Relaxed structures: SnZnS2

Biaxial strain was applied to SnZnS2 in the (0001) plane. Positive strain is tensile. Indices refer to the conventional cell of the ordered crystal (R3m). The atoms and the rest of the lattice relaxed, so that the only stress is the imposed one.

SnZnS2 (R3m), relaxed in r2SCAN+rVV10 (VASP):
{"group": "R3m", "cell": {"a": 3.805, "c": 23.26}, "sites": [["S", "3a", 0, 0, 0.1853], ["S", "3a", 0, 0, 0.389], ["Sn", "3a", 0, 0, 0.9963], ["Zn", "3a", 0, 0, 0.8717]]}

SnZnS2 (R3m), relaxed in LDA (GPAW):
{"group": "R3m", "cell": {"a": 3.743, "c": 22.401}, "sites": [["S", "3a", 0, 0, 0.6089], ["S", "3a", 0, 0, 0.8173], ["Sn", "3a", 0, 0, 0.004], ["Zn", "3a", 0, 0, 0.1275]]}

SnZnS2 (R3m), -0.75% biaxial strain in the (0001) plane, relaxed in r2SCAN+rVV10 (VASP):
{"group": "R3m", "cell": {"a": 3.777, "c": 23.354}, "sites": [["S", "3a", 0, 0, 0.1846], ["S", "3a", 0, 0, 0.3893], ["Sn", "3a", 0, 0, 0.9963], ["Zn", "3a", 0, 0, 0.8722]]}

SnZnS2 (R3m), -0.75% biaxial strain in the (0001) plane, relaxed in rev-vdW-DF2 (Quantum ESPRESSO):
{"group": "R3m", "cell": {"a": 3.8, "c": 23.391}, "sites": [["S", "3a", 0, 0, 0.1838], ["S", "3a", 0, 0, 0.3897], ["Sn", "3a", 0, 0, 0.9963], ["Zn", "3a", 0, 0, 0.8726]]}

SnZnS2 (R3m), -0.75% biaxial strain in the (0001) plane, relaxed in LDA (GPAW):
{"group": "R3m", "cell": {"a": 3.715, "c": 22.507}, "sites": [["S", "3a", 0, 0, 0.1821], ["S", "3a", 0, 0, 0.3912], ["Sn", "3a", 0, 0, 0.9958], ["Zn", "3a", 0, 0, 0.8732]]}

SnZnS2 (R3m), +0.75% biaxial strain in the (0001) plane, relaxed in r2SCAN+rVV10 (VASP) (doubtful: two programs disagree under rev-vdW-DF2):
{"group": "R3m", "cell": {"a": 3.834, "c": 23.128}, "sites": [["S", "3a", 0, 0, 0.1859], ["S", "3a", 0, 0, 0.3889], ["Sn", "3a", 0, 0, 0.9964], ["Zn", "3a", 0, 0, 0.8711]]}

SnZnS2 (R3m), +0.75% biaxial strain in the (0001) plane, relaxed in rev-vdW-DF2 (Quantum ESPRESSO) (doubtful: two programs disagree under rev-vdW-DF2):
{"group": "R3m", "cell": {"a": 3.857, "c": 23.179}, "sites": [["S", "3a", 0, 0, 0.1851], ["S", "3a", 0, 0, 0.3894], ["Sn", "3a", 0, 0, 0.9966], ["Zn", "3a", 0, 0, 0.8711]]}

SnZnS2 (R3m), +0.75% biaxial strain in the (0001) plane, relaxed in LDA (GPAW):
{"group": "R3m", "cell": {"a": 3.771, "c": 22.287}, "sites": [["S", "3a", 0, 0, 0.1834], ["S", "3a", 0, 0, 0.3909], ["Sn", "3a", 0, 0, 0.9961], ["Zn", "3a", 0, 0, 0.8718]]}

SnZnS2 (R3m), +1.5% biaxial strain in the (0001) plane, relaxed in r2SCAN+rVV10 (VASP):
{"group": "R3m", "cell": {"a": 3.863, "c": 22.992}, "sites": [["S", "3a", 0, 0, 0.1866], ["S", "3a", 0, 0, 0.3889], ["Sn", "3a", 0, 0, 0.9967], ["Zn", "3a", 0, 0, 0.87]]}

SnZnS2 (R3m), +1.5% biaxial strain in the (0001) plane, relaxed in rev-vdW-DF2 (Quantum ESPRESSO):
{"group": "R3m", "cell": {"a": 3.886, "c": 23.057}, "sites": [["S", "3a", 0, 0, 0.1858], ["S", "3a", 0, 0, 0.3893], ["Sn", "3a", 0, 0, 0.9968], ["Zn", "3a", 0, 0, 0.8704]]}

SnZnS2 (R3m), +1.5% biaxial strain in the (0001) plane, relaxed in LDA (GPAW):
{"group": "R3m", "cell": {"a": 3.799, "c": 22.164}, "sites": [["S", "3a", 0, 0, 0.184], ["S", "3a", 0, 0, 0.3908], ["Sn", "3a", 0, 0, 0.9963], ["Zn", "3a", 0, 0, 0.8712]]}

SnZnS2 (R3m), +1.5% biaxial strain in the (0001) plane, other dimensions held, relaxed in r2SCAN+rVV10 (VASP):
{"group": "R3m", "cell": {"a": 3.863, "c": 23.265}, "sites": [["S", "3a", 0, 0, 0.1872], ["S", "3a", 0, 0, 0.3883], ["Sn", "3a", 0, 0, 0.9966], ["Zn", "3a", 0, 0, 0.8703]]}

SnZnS2 (R3m), +1.5% biaxial strain in the (0001) plane, other dimensions held, relaxed in rev-vdW-DF2 (Quantum ESPRESSO):
{"group": "R3m", "cell": {"a": 3.886, "c": 23.28}, "sites": [["S", "3a", 0, 0, 0.1863], ["S", "3a", 0, 0, 0.3888], ["Sn", "3a", 0, 0, 0.9966], ["Zn", "3a", 0, 0, 0.8706]]}

SnZnS2 (R3m), +1.5% biaxial strain in the (0001) plane, other dimensions held, relaxed in LDA (GPAW):
{"group": "R3m", "cell": {"a": 3.799, "c": 22.401}, "sites": [["S", "3a", 0, 0, 0.1847], ["S", "3a", 0, 0, 0.3901], ["Sn", "3a", 0, 0, 0.9961], ["Zn", "3a", 0, 0, 0.8715]]}
